AlNbO4 (I-4m2)

AlNbO4 was derived from TiNbO4 (I-4m2; itself made from TiO2 by substitution) by replacing Ti by Al.

How was it computed?
Structure relaxed by PBEsol in the program VASP. Relaxed separately: the machine-learned potential SevenNet-l3i5.

Computing times, on virtual CPUs of a shared server
Method | k-points | One run
PBEsol (VASP) | 10×10×10 | 91 s on 1 CPU
SevenNet-l3i5 | n/a | 1 s on 1 CPU
One run is the wall time to compute the 6-atom cell from scratch, at fixed geometry with those k-points, plus any analysis of its bands, orbitals and charges, which differs between methods.

In PBEsol, the valence edge lies off the points of symmetry and was only roughly located, which at times puts the hole mass 10% or more off.

Where are the atoms?
The crystal is tetragonal (I-4m2). Its primitive cell in POSCAR format:
AlNbO4
1.0
0 -3.7982 0
-3.7982 0 0
1.8991 -1.8991 -4.7451
O Al Nb
4 1 1
Direct
0.9601 0.5399 0.0798
0.2019 0.7981 0.5962
0.5399 0.9601 0.9202
0.7981 0.2019 0.4038
0 0 0
0.75 0.75 0.5

Nb has 6 O at 1.95 to 1.99 Å; Al has 6 O at 1.92 to 1.94 Å.

What is known of its stability?
At 0 K, PBEsol finds no imaginary vibration at the zone centre.

What does the calculation predict?
Property | PBEsol | SevenNet-l3i5
Band gap (eV) | 1.75 | n/a
Formation energy (eV/atom) | −2.871 | n/a
Volume per atom (Å³) | 11.41 | 11.91
Bulk modulus (GPa) | 185 | 170
Harmonic-mean hole mass (m_e) | 2.55 | n/a
Shear modulus (GPa) | 67 | 58
Debye temperature from elasticity (K) | 574 | 538
Highest TO phonon at Γ (cm⁻¹) | 699 | 646

In PBEsol the gap is indirect; the valence edge is mainly O p; the conduction edge is mainly Nb d.

What has been measured?
A sample of this composition has been made, with a cell that fits C2/m (Powder Diffraction, 1991).